Crystal record: Ag4NiO3 (C2/c)

The starting structure is that of Na4CoO3 (Cc), with Co replaced by Ni, and Na replaced by Ag.

VASP relaxed the atoms and the lattice in PBE+U, with PBE PAW potentials (O, Ni_pv, Ag), a 520 eV cutoff, Gaussian smearing of 0.05 eV, U = 6.2 eV on Ni d and 5×5×3 k-points along the computed cell's own vectors. r2SCAN was run once at that geometry, with no U, from the same starting spins. The spins are collinear and spin–orbit coupling is left out, so no moment has an orbital part. An atom's moment is the part within a sphere round it, so the atoms' moments needn't add up to the cell's. In a test, such moments on V to Ni lay typically 0.2 to 0.4 μB from measured ordered moments. In a test, a search of spin orders like the one below ended with antiparallel spins for three in four known antiferromagnets, and with parallel ones for seven in eight ferromagnets.

Computing times, on virtual CPUs of a shared Intel Xeon server
Method | k-points | Work | Runs | Total CPU time
PBE+U (VASP) | 5×5×3 | 1 cell of 16 atoms, relaxed | 22 | 13 h
r2SCAN (VASP) | 5×5×3 | 1 cell of 16 atoms, fixed geometry | 1 | 1.9 h
A total includes any relaxation, mostly from another method's geometry, and further runs for band edges, spin states, other properties or references, whose cells and meshes can differ.

The atoms moved far, or the cell changed much in shape, as it relaxed. So its bonds may not be those of the starting structure. In a metal, r2SCAN tends to overstate moments. The PBE+U formation energy is against the pure elements, each relaxed by the same method but with no U on Ni. It includes the fitted corrections of Wang et al. (2021) that the Materials Project uses: −0.687 eV for each O and −2.541 eV for each Ni. In a test on known compounds, such values lay typically 0.05 eV per atom from measured enthalpies, and over 0.18 in one case of ten. It doesn't show whether the crystal is stable against other compounds.

The crystal is monoclinic (C2/c). Its 16-atom cell in POSCAR format:
Ag4NiO3
1.0
5.9494 -2.8014 0.5024
5.9494 2.8014 0.5024
-2.8997 0 7.0734
O Ni Ag
6 2 8
Direct
0.8698 0.5804 0.5704
0.3622 0.3622 0.8994
0.1439 0.8546 0.7284
0.8546 0.1439 0.2284
0.3622 0.3622 0.3994
0.5804 0.8698 0.0704
0.4961 0.2282 0.1494
0.2282 0.4961 0.6494
0.2068 0.9788 0.1087
0.1221 0.76 0.332
0.6022 0.9644 0.4668
0.5175 0.7456 0.6901
0.9788 0.2068 0.6087
0.9644 0.6022 0.9668
0.76 0.1221 0.832
0.7456 0.5175 0.1901

Spin moments in μB, in the same order of atoms:
PBE+U: −0.04 0.00 −0.04 0.04 0.00 0.04 1.75 −1.75 0.01 0.01 −0.01 −0.01 −0.01 0.01 −0.01 0.01
r2SCAN: −0.08 0.00 −0.08 0.08 0.00 0.08 1.58 −1.58 0.01 0.01 −0.01 −0.01 −0.01 0.01 −0.01 0.01

Net spin moment of the 16-atom cell: PBE+U gives 0.00 μB, r2SCAN gives 0.00 μB
Formation energy: PBE+U gives −0.387 eV/atom
Volume: PBE+U gives 15.25 Å³ per atom

In PBE+U the state given has antiparallel spins that cancel, and no gap or one of under 0.1 eV. Its spins started with sizes of 3 μB on Ni. The crystal was first relaxed from a start with parallel spins, and one other pattern of signs was then tried at that geometry. That lay 7 meV per atom of Ni below the first state, so it was relaxed in its turn and is the one given. The first had parallel spins, with a net moment of 3.99 μB for this cell. So small a difference leaves the true order open. The relaxation kept the symmetry of the atoms and their starting spins. Any distortions of under 0.02 Å were then averaged out. The crystal started in the space group Cc and ended in C2/c. That change may belong to this one state at 0 K, and need not be seen in a sample.